Relaxed structures: MgSnPAs

In MgSnPAs, one Sn atom in 8 was replaced by Ga, In or Bi. All runs used one cell of 32 atoms, in which the atoms and the lattice relaxed.

MgSnPAs (I212121), relaxed in LDA (CP2K):
{"group": "I2_12_12_1", "cell": {"a": 5.894, "b": 5.983, "c": 11.545}, "sites": [["As", "4a", 0.2456, 0, 0.25], ["Mg", "4c", 0, 0.25, 0.383], ["P", "4b", 0.25, 0.4886, 0], ["Sn", "4c", 0, 0.25, 0.8762]]}

Ga substituting for Sn in MgSnPAs (I212121), 1 in 8, relaxed in r2SCAN (our DFT code):
32
Lattice="5.9228 -5.9871 0 5.9071 5.9716 0 5.915 -0.0077 11.7292" pbc="T T T"
P 10.358 0.025 0.009
P 7.383 2.941 0.009
P 7.452 -3.109 0.084
P 4.382 0.104 0.084
Mg 5.917 -1.503 1.337
Ga 2.956 1.491 1.384
Sn 8.871 1.483 1.449
Mg 5.909 4.477 1.425
As 1.531 0.092 2.848
As 4.38 2.89 2.848
As 4.479 -2.985 2.934
As 7.355 -0.02 2.934
Sn 8.892 -1.552 4.381
Sn 8.849 4.519 4.381
Mg 11.848 1.45 4.455
Mg 5.893 1.517 4.455
P 10.351 -0.078 5.844
P 7.39 3.044 5.844
P 7.394 -2.964 5.863
P 4.44 -0.041 5.863
Mg 8.871 1.483 7.21
Mg 8.878 -4.496 7.257
Sn 5.917 -1.503 7.308
Sn 11.832 -1.51 7.313
As 10.328 -3.003 8.826
As 7.438 -0.008 8.8
As 13.336 -0.017 8.826
As 10.303 2.974 8.8
Sn 11.874 -4.484 10.323
Sn 11.79 1.464 10.323
Mg 8.898 -1.475 10.395
Mg 14.766 -1.546 10.395

Ga substituting for Sn in MgSnPAs (I212121), 1 in 8, relaxed in PBEsol (our DFT code):
32
Lattice="5.8978 -5.9907 0 5.8787 5.9718 0 5.8882 -0.0095 11.6945" pbc="T T T"
P 10.312 0.024 0.012
P 7.348 2.938 0.012
P 7.417 -3.122 0.088
P 4.365 0.112 0.088
Mg 5.891 -1.505 1.313
Ga 2.942 1.491 1.382
Sn 8.83 1.481 1.449
Mg 5.881 4.476 1.418
As 7.415 -5.893 2.835
As 4.366 2.883 2.835
As 4.474 -2.987 2.926
As 7.307 -0.023 2.926
Sn 8.852 -1.557 4.36
Sn 8.808 4.519 4.36
Mg 11.793 1.44 4.454
Mg 5.867 1.522 4.454
P 7.358 -2.963 5.843
P 10.302 -0.089 5.828
P 4.423 -0.046 5.843
P 7.358 3.051 5.828
Mg 8.84 -4.5 7.216
Mg 8.83 1.481 7.172
Sn 5.891 -1.505 7.292
Sn 11.779 -1.514 7.299
As 10.267 -3.008 8.802
As 7.42 -0.011 8.776
As 13.291 -0.02 8.802
As 10.24 2.974 8.776
Sn 11.82 -4.492 10.285
Sn 11.738 1.463 10.285
Mg 14.696 -1.552 10.383
Mg 8.862 -1.477 10.383

Ga substituting for Sn in MgSnPAs (I212121), 1 in 8, relaxed in LDA (CP2K):
32
Lattice="5.8566 -5.941 0 5.8396 5.9243 0 5.8481 -0.0083 11.59" pbc="T T T"
P 10.239 0.034 0.01
P 7.301 2.907 0.01
P 7.358 -3.102 0.077
P 4.342 0.119 0.077
Mg 5.85 -1.492 1.321
Ga 2.922 1.479 1.363
Sn 8.77 1.471 1.435
Mg 5.842 4.441 1.421
As 1.521 0.091 2.819
As 4.323 2.867 2.819
As 4.427 -2.965 2.901
As 7.273 -0.018 2.901
Sn 8.793 -1.535 4.326
Sn 8.747 4.476 4.326
Mg 11.722 1.437 4.406
Mg 5.818 1.505 4.406
P 7.315 -2.923 5.795
P 4.386 -0.06 5.795
P 10.237 -0.092 5.776
P 7.303 3.033 5.776
Mg 8.77 1.471 7.121
Mg 8.778 -4.462 7.179
Sn 5.85 -1.492 7.225
Sn 11.698 -1.5 7.231
As 10.211 -2.977 8.721
As 7.346 -0.005 8.693
As 13.185 -0.022 8.721
As 10.194 2.946 8.693
Sn 11.732 -4.452 10.191
Sn 11.665 1.453 10.191
Mg 8.797 -1.456 10.267
Mg 14.599 -1.544 10.267

In substituting for Sn in MgSnPAs (I212121), 1 in 8, relaxed in r2SCAN (our DFT code):
32
Lattice="5.9555 -6.0205 0 5.9043 5.9703 0 5.9299 -0.0251 11.8377" pbc="T T T"
P 10.373 0.004 0.009
P 7.404 2.919 0.009
Mg 5.936 -1.524 1.358
In 2.959 1.486 1.391
Mg 5.911 4.471 1.397
Sn 8.888 1.461 1.462
As 4.493 -3.007 2.962
As 7.38 -0.041 2.962
As 13.313 -0.04 2.999
As 4.464 2.963 2.999
Sn 8.921 -1.528 4.457
Mg 11.829 1.439 4.533
Mg 5.948 1.483 4.533
Sn 8.856 4.45 4.457
P 7.413 -2.969 5.905
P 4.46 -0.079 5.905
P 10.362 -0.081 5.959
P 7.414 3.003 5.959
Mg 8.914 -4.534 7.244
Sn 5.936 -1.524 7.379
Sn 11.866 -1.549 7.38
Mg 8.888 1.461 7.353
As 10.333 -3.06 8.848
As 13.399 -0.038 8.848
As 7.431 -0.035 8.908
As 10.346 2.957 8.908
Sn 11.864 -4.523 10.377
Mg 14.807 -1.556 10.445
Mg 8.926 -1.542 10.445
Sn 11.868 1.425 10.377
P 13.328 -3.086 11.816
P 10.405 -0.012 11.816

In substituting for Sn in MgSnPAs (I212121), 1 in 8, relaxed in PBEsol (our DFT code):
32
Lattice="5.9222 -6.0156 0 5.883 5.9769 0 5.9026 -0.0193 11.7997" pbc="T T T"
P 10.327 0.017 0.01
P 7.371 2.923 0.01
Mg 5.907 -1.518 1.339
In 2.946 1.489 1.403
Mg 5.888 4.478 1.389
Sn 8.849 1.47 1.463
As 4.483 -3.004 2.951
As 7.332 -0.033 2.951
As 13.243 -0.025 2.98
As 4.455 2.965 2.98
Sn 8.879 -1.521 4.436
Sn 8.819 4.461 4.436
Mg 11.775 1.444 4.533
Mg 5.923 1.496 4.533
P 7.371 -2.956 5.879
P 4.444 -0.081 5.879
P 10.311 -0.078 5.941
P 7.387 3.018 5.941
Mg 8.869 -4.526 7.194
Mg 8.849 1.47 7.321
Sn 5.907 -1.518 7.361
Sn 11.81 -1.538 7.364
As 10.268 -3.054 8.815
As 13.352 -0.021 8.815
As 7.41 -0.03 8.882
As 10.288 2.97 8.882
Sn 11.803 -4.513 10.341
Sn 11.817 1.438 10.341
Mg 8.887 -1.537 10.43
Mg 14.733 -1.538 10.43
P 13.268 -3.084 11.781
P 10.353 0.008 11.781

In substituting for Sn in MgSnPAs (I212121), 1 in 8, relaxed in LDA (CP2K):
32
Lattice="5.8911 -5.972 0 5.8371 5.9188 0 5.8641 -0.0266 11.6963" pbc="T T T"
P 10.262 0.014 0.014
P 7.317 2.879 0.014
Mg 5.871 -1.513 1.338
Sn 8.789 1.446 1.449
In 2.925 1.473 1.369
Mg 5.844 4.432 1.401
As 4.436 -2.978 2.924
As 7.306 -0.048 2.924
As 13.169 -0.032 2.975
As 4.409 2.925 2.975
Sn 8.828 -1.515 4.402
Sn 8.751 4.408 4.402
Mg 11.691 1.436 4.484
Mg 5.888 1.457 4.484
P 7.332 -2.925 5.834
P 4.409 -0.101 5.834
P 10.248 -0.096 5.893
P 7.331 2.989 5.893
Mg 8.816 -4.499 7.147
Sn 5.871 -1.513 7.296
Sn 11.735 -1.54 7.299
Mg 8.789 1.446 7.273
As 10.219 -3.04 8.737
As 13.251 -0.039 8.737
As 7.336 -0.031 8.802
As 10.243 2.924 8.802
Sn 11.727 -4.485 10.249
Sn 11.743 1.406 10.249
Mg 8.815 -1.534 10.305
Mg 14.655 -1.545 10.305
P 13.182 -3.072 11.664
P 10.288 -0.007 11.664

Bi substituting for Sn in MgSnPAs (I212121), 1 in 8, relaxed in r2SCAN (our DFT code):
32
Lattice="5.9682 -6.0463 0 5.9621 6.0403 0 5.9651 -0.003 11.8119" pbc="T T T"
Mg 5.963 4.529 1.311
Mg 5.966 -1.514 1.404
Bi 2.982 1.509 1.487
Sn 8.947 1.506 1.461
As 4.502 -3.032 2.959
As 10.583 -2.898 3.044
As 13.279 -0.136 3.044
As 7.429 0.004 2.959
Sn 8.969 -1.455 4.483
Mg 5.99 1.508 4.549
Mg 11.904 1.504 4.549
Sn 8.925 4.467 4.483
P 7.458 -2.949 5.878
P 4.474 -0.079 5.878
P 10.427 -0.017 5.975
P 7.467 3.03 5.975
Mg 8.95 -4.537 7.212
Sn 5.966 -1.514 7.356
Sn 11.931 -1.517 7.364
Mg 8.947 1.506 7.382
As 10.375 -3.038 8.798
As 13.487 0.004 8.798
As 7.457 -0.011 8.886
As 10.436 3.024 8.886
Sn 11.881 -4.521 10.322
Sn 11.981 1.487 10.322
Mg 8.956 -1.538 10.396
Mg 14.907 -1.495 10.396
P 13.339 -3.01 11.729
P 10.523 -0.024 11.729
P 16.387 0.056 11.798
P 13.438 2.95 11.798

Bi substituting for Sn in MgSnPAs (I212121), 1 in 8, relaxed in PBEsol (our DFT code):
32
Lattice="5.942 -6.0513 0 5.9318 6.0412 0 5.9369 -0.005 11.7702" pbc="T T T"
Mg 5.933 4.53 1.263
Mg 5.938 -1.517 1.387
Bi 2.967 1.509 1.501
Sn 8.904 1.504 1.465
As 4.497 -3.036 2.951
As 10.557 -2.89 3.026
As 13.194 -0.154 3.026
As 7.38 0.003 2.951
Sn 8.931 -1.454 4.46
Mg 5.957 1.511 4.546
Mg 11.851 1.497 4.546
Sn 8.877 4.462 4.46
P 7.425 -2.947 5.852
P 4.451 -0.086 5.852
P 10.377 -0.023 5.958
P 7.431 3.031 5.958
Mg 8.909 -4.542 7.167
Sn 5.938 -1.517 7.331
Sn 11.875 -1.522 7.343
Mg 8.904 1.504 7.35
As 10.313 -3.042 8.767
As 13.437 -0.002 8.767
As 7.432 -0.017 8.858
As 10.377 3.025 8.858
Sn 11.826 -4.526 10.281
Sn 11.925 1.483 10.281
Mg 8.919 -1.539 10.377
Mg 14.831 -1.504 10.377
P 13.283 -3.031 11.698
P 10.467 -0.012 11.698
P 16.302 0.059 11.752
P 13.38 2.939 11.752

Bi substituting for Sn in MgSnPAs (I212121), 1 in 8, relaxed in LDA (CP2K):
32
Lattice="5.901 -5.9982 0 5.8956 5.993 0 5.8983 -0.0026 11.6624" pbc="T T T"
Mg 5.896 4.494 1.265
Mg 5.899 -1.502 1.39
Sn 8.847 1.495 1.447
Bi 2.948 1.498 1.489
As 4.448 -3.01 2.922
As 7.35 0.007 2.922
As 10.479 -2.858 3.007
As 13.116 -0.15 3.007
Sn 8.874 -1.437 4.419
Sn 8.82 4.427 4.419
Mg 5.926 1.501 4.497
Mg 11.767 1.489 4.497
P 7.378 -2.909 5.796
P 4.42 -0.094 5.796
P 10.304 -0.028 5.908
P 7.39 3.018 5.908
Mg 8.849 -4.501 7.118
Sn 5.899 -1.502 7.257
Sn 11.797 -1.504 7.272
Mg 8.847 1.495 7.314
As 10.259 -3.007 8.684
As 13.336 -0.001 8.684
As 7.359 -0.014 8.776
As 10.335 3.004 8.776
Sn 11.739 -4.483 10.184
Sn 11.856 1.474 10.184
Mg 8.861 -1.513 10.267
Mg 14.734 -1.495 10.267
P 13.183 -3.007 11.582
P 10.412 -0.001 11.582
P 16.193 0.073 11.641
P 13.297 2.911 11.641
